Relaxed structures: MgP2Mo2O10

One point defect at a time was put into MgP2Mo2O10: P vacancy (site 1 of 2); Mo vacancy (site 2 of 2). The perfect cell has 30 atoms. Its lattice was held, and the atoms relaxed.

MgP2Mo2O10 (P1), spin-polarized, relaxed in PBE (Quantum ESPRESSO):
30
Lattice="-4.7423 -5.4823 -0.0297 3.1109 -2.5616 6.4943 -2.839 2.9524 6.4913" pbc="T T T"
O -2.535 -2.895 0.267
P -2.425 -3.966 1.428
O -3.726 -4.066 2.283
O -1.279 -3.611 2.387
O -2.83 -6.904 3.825
O -3.433 -1.405 3.839
O -0.815 -1.093 3.998
O -4.996 -3.696 4.72
O 0.35 -3.711 4.737
Mg -3.969 -5.369 4.751
P -2.18 -1.226 4.751
O -1.951 -5.343 5.389
O -2.554 0.155 5.402
O -2.093 -2.385 5.751
Mo -6.128 -3.793 6.359
Mo -0.782 -3.808 6.376
O -0.028 0.042 6.775
O -4.975 -2.378 7.256
O 0.371 -2.394 7.272
O -1.649 -4.239 7.946
P 0.082 -1.029 7.936
O -2.252 1.259 7.96
O -1.218 -1.13 8.791
O -3.514 -6.157 8.865
Mo -1.89 -5.188 9.526
Mo -2.494 0.311 9.539
O -3.05 -3.638 10.476
P -4.415 -3.771 11.229
Mg -1.462 -2.433 11.259
O -4.328 -4.931 12.229

A neutral P vacancy (site 1 of 2) in MgP2Mo2O10 (P1), 30-atom cell, spin-polarized, relaxed in PBE (Quantum ESPRESSO):
29
Lattice="-4.7423 -5.4823 -0.0297 3.1109 -2.5616 6.4943 -2.839 2.9524 6.4913" pbc="T T T"
O -2.632 -2.87 0.261
P -2.418 -3.894 1.465
O -3.618 -3.934 2.44
O 1.642 -1.496 3.77
O -3.367 -1.511 3.87
O -0.82 -1.103 3.979
O -5.065 -3.75 4.748
O 0.322 -3.754 4.709
Mg -3.932 -5.427 4.797
P -2.146 -1.225 4.771
O -2.099 -4.848 5.388
O -2.565 0.177 5.36
O -2.011 -2.246 5.913
Mo -0.929 -3.932 6.282
Mo -6.26 -3.651 6.284
O 0.002 -0.022 6.772
O 0.307 -2.488 7.305
O -5.1 -2.332 7.253
P 0.14 -1.087 7.894
O -2.264 1.229 7.854
O -1.696 -4.254 7.973
O -3.981 -0.598 8.734
O -3.394 -6.234 8.803
O -1.087 -1.081 8.901
Mo -1.988 -5.125 9.585
Mo -2.316 0.326 9.592
O -2.764 -3.812 10.427
Mg -1.462 -2.473 11.259
O -4.345 -5.174 12.221

A neutral Mo vacancy (site 2 of 2) in MgP2Mo2O10 (P1), 30-atom cell, spin-polarized, relaxed in PBE (Quantum ESPRESSO):
29
Lattice="-4.7423 -5.4823 -0.0297 3.1109 -2.5616 6.4943 -2.839 2.9524 6.4913" pbc="T T T"
O -2.516 -2.594 0.555
P -2.257 -3.859 1.463
O -3.331 -4.028 2.501
Mg -4.889 -4.927 3.105
O -0.927 -1.177 3.946
O -3.463 -1.099 4.112
O 1.697 -1.521 4.322
O 0.14 -3.754 4.641
O -5.056 -3.901 4.886
P -2.202 -1.246 4.912
O -2.15 -2.642 5.603
O -1.773 -5.535 5.823
O -2.101 -0.067 5.934
Mo -5.87 -3.827 6.392
Mo -0.873 -3.915 6.498
O 0.1 -2.195 6.981
O -4.969 -2.208 7.065
O -4.592 -5.102 7.282
O -1.688 -3.841 8.003
P 0.2 -1.015 8.004
O -2.136 1.484 8.272
O -3.7 -0.739 8.598
O 1.461 -1.164 8.804
O -1.074 -1.085 8.969
Mo -2.421 0.346 9.706
Mg -1.856 -2.812 9.789
O -3.414 -3.718 10.387
P -4.487 -3.884 11.426
O -4.227 -5.148 12.336
